Relaxed structures: ScAl2

Hydrostatic pressure was applied to ScAl2. The atoms and the lattice relaxed at each pressure.

ScAl2 (Fd-3m), at 3 GPa, relaxed in PBEsol (VASP):
{"group": "Fd-3m", "origin": 2, "cell": {"a": 7.454}, "sites": [["Al", "16c", 0, 0, 0], ["Sc", "8b", 0.125, 0.125, 0.625]]}

ScAl2 (Fd-3m), at 3 GPa, relaxed in PBE (GPAW):
{"group": "Fd-3m", "origin": 2, "cell": {"a": 7.505}, "sites": [["Al", "16c", 0, 0, 0], ["Sc", "8b", 0.125, 0.125, 0.625]]}

ScAl2 (Fd-3m), at 3 GPa, relaxed in r2SCAN (GPAW):
{"group": "Fd-3m", "origin": 2, "cell": {"a": 7.484}, "sites": [["Al", "16c", 0, 0, 0], ["Sc", "8b", 0.125, 0.125, 0.625]]}

ScAl2 (Fd-3m), at 6 GPa, relaxed in PBEsol (VASP):
{"group": "Fd-3m", "origin": 2, "cell": {"a": 7.386}, "sites": [["Al", "16c", 0, 0, 0], ["Sc", "8b", 0.125, 0.125, 0.625]]}

ScAl2 (Fd-3m), at 6 GPa, relaxed in PBE (GPAW):
{"group": "Fd-3m", "origin": 2, "cell": {"a": 7.435}, "sites": [["Al", "16c", 0, 0, 0], ["Sc", "8b", 0.125, 0.125, 0.625]]}

ScAl2 (Fd-3m), at 6 GPa, relaxed in r2SCAN (GPAW):
{"group": "Fd-3m", "origin": 2, "cell": {"a": 7.418}, "sites": [["Al", "16c", 0, 0, 0], ["Sc", "8b", 0.125, 0.125, 0.625]]}

ScAl2 (Fd-3m), at 9 GPa, relaxed in PBEsol (VASP):
{"group": "Fd-3m", "origin": 2, "cell": {"a": 7.326}, "sites": [["Al", "16c", 0, 0, 0], ["Sc", "8b", 0.125, 0.125, 0.625]]}

ScAl2 (Fd-3m), at 9 GPa, relaxed in PBE (GPAW):
{"group": "Fd-3m", "origin": 2, "cell": {"a": 7.372}, "sites": [["Al", "16c", 0, 0, 0], ["Sc", "8b", 0.125, 0.125, 0.625]]}

ScAl2 (Fd-3m), at 9 GPa, relaxed in r2SCAN (GPAW):
{"group": "Fd-3m", "origin": 2, "cell": {"a": 7.358}, "sites": [["Al", "16c", 0, 0, 0], ["Sc", "8b", 0.125, 0.125, 0.625]]}
